Relaxed structures: BiSbSeTe2

The amount of As in BiSbSeTe2 was varied, by putting it in place of one Se atom in cells of 65, 35 and 20 atoms. In each cell the atoms and the lattice relaxed.

As substituting for Se in BiSbSeTe2 (R3m), 7.69% As, relaxed in PBE+D3(BJ):
{"group": "R3", "cell": {"a": 15.255, "c": 29.725}, "sites": [["As", "3a", 0, 0, 0.0034], ["Bi", "3a", 0, 0, 0.6067], ["Bi", "9b", 0.0259, 0.5904, 0.2727], ["Bi", "9b", 0.0498, 0.1762, 0.9403], ["Bi", "9b", 0.102, 0.3586, 0.2726], ["Bi", "9b", 0.1798, 0.1276, 0.2726], ["Sb", "3a", 0, 0, 0.3941], ["Sb", "9b", 0.0246, 0.59, 0.0617], ["Sb", "9b", 0.0532, 0.1805, 0.7286], ["Sb", "9b", 0.1024, 0.3589, 0.0612], ["Sb", "9b", 0.1739, 0.1245, 0.0591], ["Se", "9b", 0.0255, 0.5895, 0.6686], ["Se", "9b", 0.0511, 0.1791, 0.3351], ["Se", "9b", 0.1024, 0.3588, 0.6685], ["Se", "9b", 0.1796, 0.1283, 0.6686], ["Te", "3a", 0, 0, 0.2117], ["Te", "3a", 0, 0, 0.7861], ["Te", "9b", 0.0258, 0.5905, 0.4526], ["Te", "9b", 0.026, 0.59, 0.8783], ["Te", "9b", 0.0509, 0.1786, 0.1186], ["Te", "9b", 0.0513, 0.1792, 0.5454], ["Te", "9b", 0.1021, 0.3593, 0.4525], ["Te", "9b", 0.1021, 0.3585, 0.8785], ["Te", "9b", 0.1792, 0.1283, 0.8785], ["Te", "9b", 0.1795, 0.1282, 0.4522]]}

As substituting for Se in BiSbSeTe2 (R3m), 14.3% As, relaxed in PBE+D3(BJ):
{"group": "R3", "cell": {"a": 11.197, "c": 29.652}, "sites": [["As", "3a", 0, 0, 0.0032], ["Bi", "3a", 0, 0, 0.6045], ["Bi", "9b", 0.0481, 0.2383, 0.2729], ["Bi", "9b", 0.146, 0.7136, 0.6072], ["Sb", "3a", 0, 0, 0.3971], ["Sb", "9b", 0.0468, 0.2316, 0.0593], ["Sb", "9b", 0.1433, 0.7156, 0.3946], ["Se", "9b", 0.0474, 0.2377, 0.6682], ["Se", "9b", 0.1434, 0.7141, 0.0021], ["Te", "3a", 0, 0, 0.2118], ["Te", "3a", 0, 0, 0.7857], ["Te", "9b", 0.0474, 0.2379, 0.8787], ["Te", "9b", 0.0497, 0.2405, 0.4529], ["Te", "9b", 0.1414, 0.7154, 0.2114], ["Te", "9b", 0.144, 0.7147, 0.7852]]}
